Crystal record: SrV2GeO6 (Cc)

The starting structure is that of CaAl2SiO6 (Cc), with Al replaced by V, Si replaced by Ge, and Ca replaced by Sr.

Method
VASP relaxed the atoms and the lattice in PBE+U, with PBE PAW potentials (O, V_pv, Ge_d, Sr_sv), a 520 eV cutoff, Gaussian smearing of 0.05 eV, U = 3.25 eV on V d and 3×3×4 k-points along the computed cell's own vectors. r2SCAN was run once at that geometry, with no U, from the same starting spins. The spins are collinear and spin–orbit coupling is left out, so no moment has an orbital part. An atom's moment is the part within a sphere round it, so the atoms' moments needn't add up to the cell's. In a test, such moments on V to Ni lay typically 0.2 to 0.4 μB from measured ordered moments. In a test, a search of spin orders like the one below ended with antiparallel spins for three in four known antiferromagnets, and with parallel ones for seven in eight ferromagnets.

Computing times, on virtual CPUs of a shared Intel Xeon server
Method | k-points | Work | Runs | Total CPU time
PBE+U (VASP) | 3×3×4 | 1 cell of 20 atoms, relaxed | 4 | 88 min
r2SCAN (VASP) | 3×3×4 | 1 cell of 20 atoms, fixed geometry | 1 | 34 min
A total includes any relaxation, mostly from another method's geometry, and further runs for band edges, spin states, other properties or references, whose cells and meshes can differ.

The PBE+U formation energy is against the pure elements, each relaxed by the same method but with no U on V. It includes the fitted corrections of Wang et al. (2021) that the Materials Project uses: −0.687 eV for each O and −1.700 eV for each V. In a test on known compounds, such values lay typically 0.05 eV per atom from measured enthalpies, and over 0.18 in one case of ten. It doesn't show whether the crystal is stable against other compounds.

Structure
The crystal is monoclinic (Cc). Its 20-atom cell in POSCAR format:
SrV2GeO6
1.0
5.3721 -4.6437 -0.0227
5.3721 4.6437 -0.0227
-1.6434 0 5.3626
O V Ge Sr
12 4 2 2
Direct
0.1665 0.016 0.135
0.6436 0.0836 0.2896
0.3729 0.3492 0.938
0.9847 0.8059 0.3762
0.9273 0.3902 0.2861
0.6449 0.6594 0.52
0.8059 0.9847 0.8762
0.3902 0.9273 0.7861
0.6594 0.6449 0.02
0.016 0.1665 0.635
0.0836 0.6436 0.7896
0.3492 0.3729 0.438
0.3836 0.1638 0.1389
0.1638 0.3836 0.6389
0.9146 0.0832 0.2731
0.0832 0.9146 0.7731
0.8206 0.6296 0.3211
0.6296 0.8206 0.8211
0.3024 0.658 0.222
0.658 0.3024 0.722

Spin moments in μB, in the same order of atoms:
PBE+U: −0.04 −0.05 0.00 0.00 0.00 0.01 0.00 0.00 0.01 −0.04 −0.05 0.00 1.88 1.88 1.95 1.95 0.01 0.01 0.00 0.00
r2SCAN: −0.05 −0.07 0.00 0.00 0.01 0.01 0.00 0.01 0.01 −0.05 −0.07 0.00 1.76 1.76 2.00 2.00 0.02 0.02 0.00 0.00

Results
Net spin moment of the 20-atom cell: PBE+U gives 8.00 μB, r2SCAN gives 8.00 μB
Formation energy: PBE+U gives −2.582 eV/atom
Volume: PBE+U gives 13.36 Å³ per atom

In PBE+U the state given has parallel spins, and a gap at the computed k-points. Its spins started with sizes of 3 μB on V. The crystal was first relaxed from a start with parallel spins, and two other patterns of signs were then tried at that geometry. The first state is the one given. The nearest other had antiparallel spins that cancel, and lay 5 meV per atom of V above it. So small a difference leaves the true order open. The relaxation kept the symmetry of the atoms and their starting spins. Any distortions of under 0.02 Å were then averaged out.